Relaxed structures: SrCuSb

A uniaxial stress strained SrCuSb along [0001]. Positive strain is tensile. Indices refer to the conventional cell of the ordered crystal (P63/mmc). The atoms and the rest of the lattice relaxed, so that the only stress is the imposed one.

SrCuSb (P63/mmc), relaxed in revPBE (SIESTA):
{"group": "P6_3/mmc", "cell": {"a": 4.622, "c": 8.911}, "sites": [["Cu", "2d", "1/3", "2/3", 0.75], ["Sb", "2c", "1/3", "2/3", 0.25], ["Sr", "2a", 0, 0, 0]]}

SrCuSb (P63/mmc), -2% uniaxial strain along [0001], relaxed in r2SCAN (VASP):
{"group": "P6_3/mmc", "cell": {"a": 4.529, "c": 8.719}, "sites": [["Cu", "2d", "1/3", "2/3", 0.75], ["Sb", "2c", "1/3", "2/3", 0.25], ["Sr", "2a", 0, 0, 0]]}

SrCuSb (P63/mmc), -2% uniaxial strain along [0001], relaxed in PBE (VASP):
{"group": "P6_3/mmc", "cell": {"a": 4.562, "c": 8.739}, "sites": [["Cu", "2d", "1/3", "2/3", 0.75], ["Sb", "2c", "1/3", "2/3", 0.25], ["Sr", "2a", 0, 0, 0]]}

SrCuSb (P63/mmc), -2% uniaxial strain along [0001], relaxed in revPBE (SIESTA):
{"group": "P6_3/mmc", "cell": {"a": 4.637, "c": 8.733}, "sites": [["Cu", "2d", "1/3", "2/3", 0.75], ["Sb", "2c", "1/3", "2/3", 0.25], ["Sr", "2a", 0, 0, 0]]}

SrCuSb (P63/mmc), -1% uniaxial strain along [0001], relaxed in r2SCAN (VASP):
{"group": "P6_3/mmc", "cell": {"a": 4.522, "c": 8.808}, "sites": [["Cu", "2d", "1/3", "2/3", 0.75], ["Sb", "2c", "1/3", "2/3", 0.25], ["Sr", "2a", 0, 0, 0]]}

SrCuSb (P63/mmc), -1% uniaxial strain along [0001], relaxed in PBE (VASP):
{"group": "P6_3/mmc", "cell": {"a": 4.554, "c": 8.829}, "sites": [["Cu", "2d", "1/3", "2/3", 0.75], ["Sb", "2c", "1/3", "2/3", 0.25], ["Sr", "2a", 0, 0, 0]]}

SrCuSb (P63/mmc), -1% uniaxial strain along [0001], relaxed in revPBE (SIESTA):
{"group": "P6_3/mmc", "cell": {"a": 4.629, "c": 8.822}, "sites": [["Cu", "2d", "1/3", "2/3", 0.75], ["Sb", "2c", "1/3", "2/3", 0.25], ["Sr", "2a", 0, 0, 0]]}

SrCuSb (P63/mmc), +1% uniaxial strain along [0001], relaxed in r2SCAN (VASP):
{"group": "P6_3/mmc", "cell": {"a": 4.506, "c": 8.986}, "sites": [["Cu", "2d", "1/3", "2/3", 0.75], ["Sb", "2c", "1/3", "2/3", 0.25], ["Sr", "2a", 0, 0, 0]]}

SrCuSb (P63/mmc), +1% uniaxial strain along [0001], relaxed in PBE (VASP):
{"group": "P6_3/mmc", "cell": {"a": 4.539, "c": 9.007}, "sites": [["Cu", "2d", "1/3", "2/3", 0.75], ["Sb", "2c", "1/3", "2/3", 0.25], ["Sr", "2a", 0, 0, 0]]}

SrCuSb (P63/mmc), +1% uniaxial strain along [0001], relaxed in revPBE (SIESTA):
{"group": "P6_3/mmc", "cell": {"a": 4.616, "c": 9.0}, "sites": [["Cu", "2d", "1/3", "2/3", 0.75], ["Sb", "2c", "1/3", "2/3", 0.25], ["Sr", "2a", 0, 0, 0]]}

SrCuSb (P63/mmc), +2% uniaxial strain along [0001], relaxed in r2SCAN (VASP):
{"group": "P6_3/mmc", "cell": {"a": 4.5, "c": 9.075}, "sites": [["Cu", "2d", "1/3", "2/3", 0.75], ["Sb", "2c", "1/3", "2/3", 0.25], ["Sr", "2a", 0, 0, 0]]}

SrCuSb (P63/mmc), +2% uniaxial strain along [0001], relaxed in PBE (VASP):
{"group": "P6_3/mmc", "cell": {"a": 4.532, "c": 9.096}, "sites": [["Cu", "2d", "1/3", "2/3", 0.75], ["Sb", "2c", "1/3", "2/3", 0.25], ["Sr", "2a", 0, 0, 0]]}

SrCuSb (P63/mmc), +2% uniaxial strain along [0001], relaxed in revPBE (SIESTA):
{"group": "P6_3/mmc", "cell": {"a": 4.61, "c": 9.089}, "sites": [["Cu", "2d", "1/3", "2/3", 0.75], ["Sb", "2c", "1/3", "2/3", 0.25], ["Sr", "2a", 0, 0, 0]]}

SrCuSb (P63/mmc), +2% uniaxial strain along [0001], other dimensions held, relaxed in r2SCAN (VASP):
{"group": "P6_3/mmc", "cell": {"a": 4.514, "c": 9.075}, "sites": [["Cu", "2d", "1/3", "2/3", 0.75], ["Sb", "2c", "1/3", "2/3", 0.25], ["Sr", "2a", 0, 0, 0]]}

SrCuSb (P63/mmc), +2% uniaxial strain along [0001], other dimensions held, relaxed in PBE (VASP):
{"group": "P6_3/mmc", "cell": {"a": 4.547, "c": 9.096}, "sites": [["Cu", "2d", "1/3", "2/3", 0.75], ["Sb", "2c", "1/3", "2/3", 0.25], ["Sr", "2a", 0, 0, 0]]}

SrCuSb (P63/mmc), +2% uniaxial strain along [0001], other dimensions held, relaxed in revPBE (SIESTA):
{"group": "P6_3/mmc", "cell": {"a": 4.622, "c": 9.089}, "sites": [["Cu", "2d", "1/3", "2/3", 0.75], ["Sb", "2c", "1/3", "2/3", 0.25], ["Sr", "2a", 0, 0, 0]]}
